Relaxed structures: AgCu2AsS4

One point defect at a time was put into AgCu2AsS4: S-on-As antisite; H interstitial. The perfect cell has 40 atoms. Its lattice was held, and the atoms relaxed.

AgCu2AsS4 (I-42m), relaxed in r2SCAN+D4:
{"group": "I-42m", "cell": {"a": 5.507, "c": 10.116}, "sites": [["Ag", "2a", 0, 0, 0], ["As", "2b", 0, 0, 0.5], ["Cu", "4d", 0, 0.5, 0.25], ["S", "8i", 0.2269, 0.2269, 0.634]]}

A neutral S-on-As antisite in AgCu2AsS4 (I-42m), 40-atom cell, spin-polarized, relaxed in r2SCAN:
{"group": "I-4", "cell": {"a": 12.366, "c": 10.174}, "sites": [["Ag", "2a", 0, 0, 0], ["Ag", "8g", 0.0978, 0.2925, 0.4963], ["As", "8g", 0.1001, 0.3011, 0.0001], ["Cu", "2c", 0, 0.5, 0.25], ["Cu", "2d", 0, 0.5, 0.75], ["Cu", "8g", 0.098, 0.7984, 0.2482], ["Cu", "8g", 0.1015, 0.7996, 0.7514], ["S", "2b", 0, 0, 0.5], ["S", "8g", 0.0376, 0.6527, 0.1312], ["S", "8g", 0.0453, 0.1348, 0.3576], ["S", "8g", 0.0552, 0.1652, 0.8672], ["S", "8g", 0.0628, 0.6455, 0.6336], ["S", "8g", 0.2371, 0.2558, 0.1334]]}

A neutral S-on-As antisite in AgCu2AsS4 (I-42m), 40-atom cell, spin-polarized, relaxed in PBEsol:
{"group": "I-4", "cell": {"a": 12.177, "c": 10.225}, "sites": [["Ag", "2a", 0, 0, 0], ["Ag", "8g", 0.0984, 0.2935, 0.4967], ["As", "8g", 0.1, 0.3007, 0.0004], ["Cu", "2c", 0, 0.5, 0.25], ["Cu", "2d", 0, 0.5, 0.75], ["Cu", "8g", 0.0991, 0.799, 0.2487], ["Cu", "8g", 0.1006, 0.7994, 0.7503], ["S", "2b", 0, 0, 0.5], ["S", "8g", 0.0408, 0.6522, 0.1331], ["S", "8g", 0.0459, 0.1373, 0.359], ["S", "8g", 0.0538, 0.1617, 0.866], ["S", "8g", 0.0597, 0.6464, 0.6342], ["S", "8g", 0.2401, 0.2541, 0.1348]]}

A neutral S-on-As antisite in AgCu2AsS4 (I-42m), 40-atom cell, spin-polarized, relaxed in r2SCAN+D4:
{"group": "I-4", "cell": {"a": 12.314, "c": 10.116}, "sites": [["Ag", "2a", 0, 0, 0], ["Ag", "8g", 0.0978, 0.2921, 0.4964], ["As", "8g", 0.1, 0.3012, 0.0002], ["Cu", "2c", 0, 0.5, 0.25], ["Cu", "2d", 0, 0.5, 0.75], ["Cu", "8g", 0.0982, 0.7983, 0.2481], ["Cu", "8g", 0.1013, 0.7994, 0.7514], ["S", "2b", 0, 0, 0.5], ["S", "8g", 0.038, 0.6525, 0.1312], ["S", "8g", 0.0453, 0.1346, 0.3573], ["S", "8g", 0.0551, 0.165, 0.8672], ["S", "8g", 0.0625, 0.6456, 0.6337], ["S", "8g", 0.2372, 0.2557, 0.1336]]}

A neutral H interstitial in AgCu2AsS4 (I-42m), 40-atom cell, relaxed in r2SCAN:
41
Lattice="-8.2952 2.7651 5.0869 -2.7651 -8.2952 5.0869 2.7651 8.2952 5.0869" pbc="T T T"
Cu -2.757 -0.087 2.501
Cu -0.253 2.751 2.828
S 1.219 4.28 3.722
S -1.506 1.196 3.918
Ag -2.667 -2.769 4.949
As -5.456 0.06 4.978
As 0.03 5.617 5.03
As -0.062 -0.033 5.096
Ag -3.001 3.031 5.06
S 1.334 6.969 6.236
S -6.721 -1.17 6.319
S -4.128 -4.279 6.394
S -4.236 1.309 6.435
S -1.264 4.353 6.357
S -1.272 -1.284 6.466
H -6.017 4.97 6.926
S -6.966 4.05 7.161
Cu -5.363 -2.658 7.414
Cu -8.246 0.18 7.383
Cu 0.011 2.822 7.49
Cu -2.893 5.502 7.489
Cu -2.698 0.087 7.606
Cu -5.498 2.471 7.911
S -6.968 -3.865 8.481
S -9.503 -1.349 8.477
S -3.985 -1.437 8.737
S -1.556 6.982 8.711
S -3.996 9.582 8.712
S -1.366 1.522 8.781
S -3.963 3.931 8.796
S -7.109 1.295 8.983
As -8.443 -2.804 9.786
Ag -10.637 -5.229 10.142
Ag -5.451 5.537 10.108
As -2.647 2.747 10.158
Ag -5.447 -0.118 10.298
S -7.167 -1.593 11.363
S -7.051 4.026 11.436
S -3.938 1.519 11.5
Cu -5.502 2.794 12.605
Cu -8.295 -0.076 12.65

A neutral H interstitial in AgCu2AsS4 (I-42m), 40-atom cell, relaxed in PBEsol:
41
Lattice="-8.1684 2.7228 5.1123 -2.7228 -8.1684 5.1123 2.7228 8.1684 5.1123" pbc="T T T"
Cu -2.718 -0.088 2.506
Cu -0.241 2.712 2.841
S 1.227 4.19 3.733
S -1.517 1.211 3.913
Ag -2.646 -2.717 4.986
As -5.36 0.064 4.999
As -0.049 -0.018 5.109
Ag -2.956 2.972 5.082
As 0.038 5.537 5.064
S 1.364 6.905 6.276
S -4.036 -4.189 6.441
S -6.637 -1.178 6.356
S -1.272 4.248 6.391
S -1.276 -1.279 6.489
S -4.147 1.323 6.495
H -5.893 4.917 6.935
S -6.865 3.982 7.164
Cu -8.102 0.175 7.419
Cu -5.284 -2.612 7.452
Cu 0.016 2.784 7.533
Cu -2.847 5.4 7.523
Cu -2.648 0.088 7.644
Cu -5.415 2.438 7.958
S -6.838 -3.832 8.534
S -9.388 -1.288 8.53
S -1.513 6.833 8.731
S -3.969 9.46 8.746
S -3.941 -1.39 8.771
S -1.316 1.481 8.816
S -3.939 3.898 8.838
S -6.963 1.238 9.031
As -8.355 -2.79 9.83
Ag -10.475 -5.142 10.196
As -2.611 2.706 10.215
Ag -5.368 5.461 10.156
Ag -5.373 -0.166 10.358
S -7.075 -1.579 11.446
S -6.907 4.003 11.505
S -3.92 1.458 11.563
Cu -8.178 -0.059 12.716
Cu -5.418 2.748 12.671

A neutral H interstitial in AgCu2AsS4 (I-42m), 40-atom cell, relaxed in r2SCAN+D4:
41
Lattice="-8.2607 2.7536 5.0578 -2.7536 -8.2607 5.0578 2.7536 8.2607 5.0578" pbc="T T T"
Cu -2.74 -0.091 2.483
Cu -0.26 2.739 2.821
S 1.213 4.258 3.705
S -1.512 1.193 3.903
Ag -2.656 -2.754 4.919
As -5.43 0.061 4.944
Ag -2.996 3.033 5.03
As 0.032 5.6 5.003
As -0.064 -0.035 5.065
S 1.342 6.955 6.187
S -6.69 -1.165 6.283
S -1.261 4.336 6.32
S -4.104 -4.261 6.357
S -1.27 -1.282 6.433
S -4.215 1.308 6.395
H -5.979 4.958 6.912
S -6.931 4.037 7.139
Cu -8.211 0.185 7.332
Cu -5.338 -2.649 7.367
Cu 0.008 2.809 7.441
Cu -2.888 5.475 7.445
Cu -2.688 0.089 7.563
Cu -5.475 2.448 7.871
S -6.946 -3.846 8.424
S -9.47 -1.337 8.419
S -3.971 -1.428 8.686
S -1.353 1.509 8.73
S -3.948 3.908 8.745
S -1.55 6.946 8.653
S -3.985 9.543 8.658
S -7.079 1.278 8.939
As -8.428 -2.798 9.726
Ag -5.418 5.516 10.048
Ag -10.562 -5.185 10.083
As -2.631 2.731 10.101
Ag -5.427 -0.131 10.251
S -7.151 -1.596 11.298
S -3.924 1.508 11.435
S -7.019 4.013 11.363
Cu -5.483 2.779 12.526
Cu -8.263 -0.078 12.583
